Computed properties of Ta3NbSi4C8 (I-4m2)

This crystal was modelled from NbSiC2 (P-4m2; itself made from SiC by substitution) by replacing 75% of the Nb by Ta in an ordered pattern.

The geometry is from PBEsol (VASP, 520 eV cutoff) under symmetry constraints. Values from the machine-learned potential PET-OMat-S follow a separate relaxation.

Computing times, on virtual CPUs of a shared server
Method | k-points | One run
PBEsol (VASP) | 6×6×6 | 3.2 min on 2 CPUs
PET-OMat-S | n/a | under 1 s on 1 CPU
One run is the wall time to compute the 16-atom cell from scratch, at fixed geometry with those k-points, plus any analysis of its bands, orbitals and charges, which differs between methods.

The density of states is a broadened average over interpolated bands, and can be 20% or more from the value at the Fermi level itself. The formation energy's elemental references include diamond-cubic C.

Method | Formation energy (eV/atom) | Volume per atom (Å³) | Bulk modulus (GPa) | Density of states within 0.4 eV of E_F (states/eV per atom)
PBEsol | 0.218 | 12.24 | n/a | 0.52
PET-OMat-S | 0.167 | 12.42 | 187 | n/a

It has no band gap in PBEsol, and the states at the Fermi level are mainly Ta d and Nb d.

At 0 K, PET-OMat-S finds no imaginary vibration at the zone centre. In PBEsol it is unstable against its elements.

data_Ta3NbSi4C8
_symmetry_space_group_name_H-M 'I-4m2'
_symmetry_Int_Tables_number 119
_cell_length_a 6.405
_cell_length_b 6.405
_cell_length_c 9.55
_cell_angle_alpha 90
_cell_angle_beta 90
_cell_angle_gamma 90
loop_
_atom_site_label
_atom_site_fract_x
_atom_site_fract_y
_atom_site_fract_z
C1 0 0.2498 0.3877
C2 0.2498 0 0.1115
Si1 0.2498 0.2498 0
Ta1 0 0 0.2494
Nb1 0.5 0 0.25
Ta2 0 0.5 0.25